Relaxed structures: NbRuIrCo

In NbRuIrCo, every Nb atom was replaced by Ta or W. Each began in the structure of NbRuIrCo, and the atoms and the lattice relaxed within its symmetry.

WRuIrCo (Pmmm), held on the lattice of NbRuIrCo, spin-polarized, relaxed in PBEsol (VASP):
{"group": "Pmmm", "cell": {"a": 3.757, "b": 3.767, "c": 3.827}, "sites": [["Co", "1g", 0, 0.5, 0.5], ["Ir", "1d", 0.5, 0, 0.5], ["Ru", "1f", 0.5, 0.5, 0], ["W", "1a", 0, 0, 0]]}
